Tetragonal Ca2PbSnO6 from first principles

Ca2PbSnO6 was derived from Ba2PbSnO6 (P4/mmm; itself made from BaSnO3 by substitution) by replacing Ba by Ca.

Method
Structure relaxed by PBEsol in the program VASP. Relaxed separately: the machine-learned potential MACE-MPA-0.

Computing times, on virtual CPUs of a shared server
Method | k-points | One run
PBEsol (VASP) | 6×6×8 | 3.4 min on 2 CPUs
MACE-MPA-0 | n/a | under 1 s on 1 CPU
One run is the wall time to compute the 10-atom cell from scratch, at fixed geometry with those k-points, plus any analysis of its bands, orbitals and charges, which differs between methods.

A machine-learned potential finds that this structure, once disturbed, distorts and gains at least 214 meV per atom. Spin-orbit coupling is left out of the properties listed below, though the crystal holds Pb.

Properties
Property | PBEsol | MACE-MPA-0
Band gap (eV) | 0.11 | n/a
Formation energy (eV/atom) | −1.854 | −1.911
Volume per atom (Å³) | 13.88 | 14.39
Bulk modulus (GPa) | n/a | 140

Stability
At 0 K, MACE-MPA-0 finds it unstable, with imaginary vibration at the zone centre (down to 238i cm⁻¹).

Structure
data_Ca2PbSnO6
_symmetry_space_group_name_H-M 'P4/mmm'
_symmetry_Int_Tables_number 123
_cell_length_a 5.811
_cell_length_b 5.811
_cell_length_c 4.109
_cell_angle_alpha 90
_cell_angle_beta 90
_cell_angle_gamma 90
loop_
_atom_site_label
_atom_site_fract_x
_atom_site_fract_y
_atom_site_fract_z
O1 0 0 0.5
O2 0.2554 0.2554 0
O3 0.5 0.5 0.5
Sn1 0.5 0.5 0
Ca1 0 0.5 0.5
Pb1 0 0 0